Relaxed structures: Ti2Co4GaAl

The Ti and Ga atoms of Ti2Co4GaAl were arranged in different patterns on the sites that they share. All patterns used one cell of 16 atoms with 6 of these sites, and the atoms and the lattice relaxed.

Ti2Co4GaAl (P4/mmm), P4/mmm order with 100% unlike pairs, spin-polarized, relaxed in r2SCAN (VASP):
{"group": "P4/mmm", "cell": {"a": 4.104, "c": 5.78}, "sites": [["Al", "1c", 0.5, 0.5, 0], ["Co", "4i", 0, 0.5, 0.2483], ["Ga", "1b", 0, 0, 0.5], ["Ti", "1a", 0, 0, 0], ["Ti", "1d", 0.5, 0.5, 0.5]]}

Ti2Co4GaAl (P4/mmm), P4/mmm order with 100% unlike pairs, spin-polarized, relaxed in PBEsol (VASP):
{"group": "P4/mmm", "cell": {"a": 4.072, "c": 5.745}, "sites": [["Al", "1c", 0.5, 0.5, 0], ["Co", "4i", 0, 0.5, 0.2486], ["Ga", "1b", 0, 0, 0.5], ["Ti", "1a", 0, 0, 0], ["Ti", "1d", 0.5, 0.5, 0.5]]}

Ti2Co4GaAl (P4/mmm), P4/mmm order with 67% unlike pairs, spin-polarized, relaxed in r2SCAN (VASP):
{"group": "P4/mmm", "cell": {"a": 4.089, "c": 5.874}, "sites": [["Al", "1c", 0.5, 0.5, 0], ["Co", "4i", 0, 0.5, 0.248], ["Ga", "1d", 0.5, 0.5, 0.5], ["Ti", "1a", 0, 0, 0], ["Ti", "1b", 0, 0, 0.5]]}

Ti2Co4GaAl (P4/mmm), P4/mmm order with 67% unlike pairs, spin-polarized, relaxed in PBEsol (VASP):
{"group": "P4/mmm", "cell": {"a": 4.03, "c": 5.871}, "sites": [["Al", "1c", 0.5, 0.5, 0], ["Co", "4i", 0, 0.5, 0.2481], ["Ga", "1d", 0.5, 0.5, 0.5], ["Ti", "1a", 0, 0, 0], ["Ti", "1b", 0, 0, 0.5]]}

Ti2Co4GaAl (I-4m2), spin-polarized, relaxed in PBEsol (VASP):
{"group": "I-4m2", "cell": {"a": 5.765, "c": 11.549}, "sites": [["Al", "4f", 0, 0.5, 0.5003], ["Co", "16j", 0.2449, 0.2489, 0.8745], ["Ga", "2b", 0, 0, 0.5], ["Ga", "2c", 0, 0.5, 0.25], ["Ti", "2a", 0, 0, 0], ["Ti", "2d", 0, 0.5, 0.75], ["Ti", "4e", 0, 0, 0.253]]}

Ti2Co4GaAl (P4/mmm), P4/mmm order with 33% unlike pairs, relaxed in r2SCAN (VASP):
{"group": "P4/mmm", "cell": {"a": 4.17, "c": 5.582}, "sites": [["Al", "1c", 0.5, 0.5, 0], ["Co", "4i", 0, 0.5, 0.2503], ["Ga", "1a", 0, 0, 0], ["Ti", "1b", 0, 0, 0.5], ["Ti", "1d", 0.5, 0.5, 0.5]]}

Ti2Co4GaAl (P4/mmm), P4/mmm order with 33% unlike pairs, relaxed in PBEsol (VASP):
{"group": "P4/mmm", "cell": {"a": 4.153, "c": 5.554}, "sites": [["Al", "1c", 0.5, 0.5, 0], ["Co", "4i", 0, 0.5, 0.2511], ["Ga", "1a", 0, 0, 0], ["Ti", "1b", 0, 0, 0.5], ["Ti", "1d", 0.5, 0.5, 0.5]]}
